Crystal record: Ag2NiSn (P3m1)

Ag2NiSn was derived from Ag2CuSn (P3m1; itself made from Ag3Sn by substitution) by replacing Cu by Ni.

Method
r2SCAN: meta-GGA DFT (VASP), gave the structure
PBEsol: plane-wave DFT (VASP), relaxed for itself
PET-OMat-S: machine-learned potential, relaxed for itself

Computing times, on virtual CPUs of a shared Intel Xeon server
Method | k-points | One run
r2SCAN (VASP) | 14×14×4 | 7.6 min on 1 CPU
PBEsol (VASP) | 14×14×4 | 74 s on 1 CPU
LAK (VASP) | 14×14×4 | 7.5 min on 1 CPU
PET-OMat-S | n/a | under 1 s on 1 CPU
One run is the wall time to compute the 4-atom cell from scratch, at fixed geometry with those k-points, plus any analysis of its bands, orbitals and charges, which differs between methods.

A machine-learned potential finds that this structure, once disturbed, distorts and gains at least 29 meV per atom. In a related crystal, the mean Fermi velocity still moved on a denser k-mesh. The properties listed below are for a state with no moment on Ni. The Fermi velocity is from interpolated bands, which at times puts it 10 to 20% too low. The density of states is a broadened average over interpolated bands, and can be 20% or more from the value at the Fermi level itself.

Structure
The crystal is trigonal (P3m1). Its primitive cell in POSCAR format:
Ag2NiSn
1.0
3.0892 0 0
-1.5446 2.6753 0
0 0 8.4874
Ni Ag Sn
1 2 1
Direct
0 0 0.7549
0.3333 0.6667 0.5214
0 0 0.2544
0.3333 0.6667 0.9693

Stability
At 0 K, PET-OMat-S finds it unstable, with imaginary vibration in a supercell of 64 atoms (down to 58i cm⁻¹). In r2SCAN it is unstable against its elements.

Properties
Property | r2SCAN | PBEsol | PET-OMat-S
Formation energy (eV/atom) | 0.204 | 0.135 | 0.137
Volume per atom (Å³) | 17.54 | 16.94 | 18.07
Bulk modulus (GPa) | n/a | n/a | 80
Density of states at E_F (states/eV per atom) | 0.36 | 0.39 | n/a
Mean Fermi velocity (10⁵ m/s) | 5.9 | 5.8 | n/a

It has no band gap in r2SCAN.